Relaxed structures: MnCo2Ge

In MnCo2Ge, every Ge atom was replaced by Si or Ga. Each began in the structure of MnCo2Ge, and the atoms and the lattice relaxed within its symmetry.

MnCo2Ge (Fm-3m), spin-polarized, relaxed in PBE (VASP):
{"group": "Fm-3m", "cell": {"a": 5.732}, "sites": [["Co", "8c", 0.25, 0.25, 0.25], ["Ge", "4a", 0, 0, 0], ["Mn", "4b", 0, 0, 0.5]]}

MnCo2Si (Fm-3m), spin-polarized, relaxed in PBE (VASP):
{"group": "Fm-3m", "cell": {"a": 5.626}, "sites": [["Co", "8c", 0.25, 0.25, 0.25], ["Mn", "4b", 0, 0, 0.5], ["Si", "4a", 0, 0, 0]]}

MnCo2Ga (Fm-3m), spin-polarized, relaxed in PBE (VASP):
{"group": "Fm-3m", "cell": {"a": 5.716}, "sites": [["Co", "8c", 0.25, 0.25, 0.25], ["Ga", "4a", 0, 0, 0], ["Mn", "4b", 0, 0, 0.5]]}

MnCo2Si (Fm-3m), held on the lattice of MnCo2Ge, spin-polarized, relaxed in PBE (VASP):
{"group": "Fm-3m", "cell": {"a": 5.732}, "sites": [["Co", "8c", 0.25, 0.25, 0.25], ["Mn", "4b", 0, 0, 0.5], ["Si", "4a", 0, 0, 0]]}
